Crystal record: VTaCO (P-6m2)

This crystal was modelled from VTaCN (P3m1; itself made from TaN by substitution) by replacing N by O.

Method
We optimised the atoms and lattice with plane-wave PBEsol in our DFT code, keeping the symmetry. For comparison we relaxed it with r2SCAN (VASP).

Computing times, on virtual CPUs of a shared Intel Xeon (Granite Rapids) server
Method | k-points | One run
PBEsol (our DFT code) | 13×13×9 | 36 s on 1 CPU
r2SCAN (VASP) | 13×13×9 | not given
One run is the wall time to compute the 4-atom cell from scratch, at fixed geometry with those k-points, plus any analysis of its bands, orbitals and charges, which differs between methods.

A machine-learned potential finds that this structure, once disturbed, distorts and gains at least 89 meV per atom. The density of states is a broadened average over interpolated bands, and can be 20% or more from the value at the Fermi level itself. PBEsol: This metal's shear constants change too much with the k-mesh or smearing to give. The formation energy's elemental references include diamond-cubic C. The Fermi velocity is from interpolated bands, which at times puts it 10 to 20% too low.

Structure
The crystal is hexagonal (P-6m2). Its primitive cell in extended XYZ format, in Å:
4
Lattice="3.5388 0 0 -1.7694 3.0647 0 0 0 4.2459" pbc="T T T"
C 1.769 1.022 4.002
O 0 2.043 1.879
V 0 2.043 4.002
Ta 1.769 1.022 1.879

Properties
Property | Method and value
Formation energy (eV/atom) | PBEsol gives −0.873, r2SCAN gives −0.951
Volume per atom (Å³) | PBEsol gives 11.51, r2SCAN gives 11.74
Bulk modulus (GPa) | PBEsol gives 254
Density of states at E_F (states/eV per atom) | PBEsol gives 0.66, r2SCAN gives 0.64
Highest phonon at Γ (cm⁻¹) | PBEsol gives 692
Mean Fermi velocity (10⁵ m/s) | PBEsol gives 3.1, r2SCAN gives 3.1

It has no band gap in PBEsol, and the states at the Fermi level are mainly V d and Ta d.

Stability
At 0 K, PBEsol finds no imaginary vibration at the zone centre.